Crystal record: Mo3Ni2AgAl15 (Cm)

This crystal was derived from TiNiAl5 (R3m; itself made from Al by substitution) by replacing 33.3% of the Ni by Ag in an ordered pattern, then replacing Ti by Mo.

How was it computed?
r2SCAN: meta-GGA DFT, gave the structure
SevenNet-0: machine-learned potential, relaxed for itself

Computing times, on virtual CPUs of a shared AMD EPYC server
Method | k-points | One run
r2SCAN | 8×8×2 | 3.4 min on 1 CPU
r2SCAN (second run) | 8×8×2 | 2.4 min on 1 CPU
HSE06 | 8×8×2 | 2.5 min on 8 CPUs
SevenNet-0 | n/a | under 1 s on 1 CPU
One run is the wall time to compute the 21-atom cell from scratch, at fixed geometry with those k-points, plus any analysis of its bands, orbitals and charges, which differs between methods.

The properties listed below are for a state with no moment on Ni. The density of states is a broadened average over interpolated bands, and can be 20% or more from the value at the Fermi level itself.

Where are the atoms?
Monoclinic, Cm (No. 8), with a = 4.955 Å, b = 8.569 Å, c = 15.105 Å, β = 96.1°
Al 2a (0.002, 0, 0.0042), 4b (0.499, 0.166, 0.0044), 2a (0.739, 0, 0.1570), 4b (0.209, 0.176, 0.1570), 4b (0.147, 0.325, 0.4146), 2a (0.121, 0, 0.4146), 2a (0.853, 0, 0.5638), 4b (0.356, 0.165, 0.5637), 4b (0.072, 0.167, 0.7143), 2a (0.573, 0, 0.7144)
Mo 4b (0.285, 0.333, 0.8593), 2a (0.287, 0, 0.8596)
Ag 2a (0.429, 0, 0.2857)
Ni 4b (0.429, 1/3, 0.2869)

What is known of its stability?
At 0 K, SevenNet-0 finds no imaginary vibration at the zone centre.

What does the calculation predict?
Formation energy (eV/atom): r2SCAN gives −0.085, SevenNet-0 gives −0.182
Volume per atom (Å³): r2SCAN gives 15.18, SevenNet-0 gives 15.41
Bulk modulus (GPa): SevenNet-0 gives 111
Density of states within 0.4 eV of E_F (states/eV per atom): r2SCAN gives 0.46

It has no band gap in r2SCAN. The force field EAM disagrees on the bulk modulus, giving 81 GPa.